Relaxed structures: TiHfCN

In TiHfCN, one Hf atom in 7 was replaced by Na, Zr or Mo. All runs used one cell of 28 atoms, in which the atoms and the lattice relaxed.

Na substituting for Hf in TiHfCN (R3m), 1 in 7, relaxed in PBE:
{"group": "R3", "cell": {"a": 8.335, "c": 15.462}, "sites": [["C", "3a", 0, 0, 0.7548], ["C", "9b", 0.046, 0.8086, 0.4207], ["C", "9b", 0.1366, 0.4203, 0.7572], ["Hf", "9b", 0.049, 0.8074, 0.6672], ["Hf", "9b", 0.1408, 0.4246, 0.0004], ["N", "3a", 0, 0, 0.246], ["N", "9b", 0.0495, 0.8006, 0.9102], ["N", "9b", 0.1413, 0.4298, 0.2479], ["Na", "3a", 0, 0, 0.9965], ["Ti", "3a", 0, 0, 0.499], ["Ti", "9b", 0.0454, 0.8122, 0.1635], ["Ti", "9b", 0.1465, 0.431, 0.5007]]}

Zr substituting for Hf in TiHfCN (R3m), 1 in 7, relaxed in PBE:
{"group": "R3", "cell": {"a": 8.355, "c": 15.433}, "sites": [["C", "3a", 0, 0, 0.2457], ["C", "9b", 0.048, 0.2396, 0.912], ["C", "9b", 0.1429, 0.7141, 0.2458], ["Hf", "9b", 0.0476, 0.2381, 0.6661], ["Hf", "9b", 0.1428, 0.7141, 0.9995], ["N", "3a", 0, 0, 0.7531], ["N", "9b", 0.0473, 0.2379, 0.4196], ["N", "9b", 0.1408, 0.7148, 0.7537], ["Ti", "3a", 0, 0, 0.5017], ["Ti", "9b", 0.0474, 0.2382, 0.1683], ["Ti", "9b", 0.1423, 0.7138, 0.5016], ["Zr", "3a", 0, 0, 0.9996]]}

Mo substituting for Hf in TiHfCN (R3m), 1 in 7, relaxed in PBE:
{"group": "R3", "cell": {"a": 8.31, "c": 15.374}, "sites": [["C", "3a", 0, 0, 0.2465], ["C", "9b", 0.0482, 0.2381, 0.9118], ["C", "9b", 0.1421, 0.7135, 0.2463], ["Hf", "9b", 0.0498, 0.2412, 0.6671], ["Hf", "9b", 0.1402, 0.7155, 0.0006], ["Mo", "3a", 0, 0, 0.9869], ["N", "3a", 0, 0, 0.7529], ["N", "9b", 0.0468, 0.2377, 0.4198], ["N", "9b", 0.1463, 0.7127, 0.7527], ["Ti", "3a", 0, 0, 0.5023], ["Ti", "9b", 0.041, 0.2351, 0.1688], ["Ti", "9b", 0.1472, 0.7165, 0.5034]]}
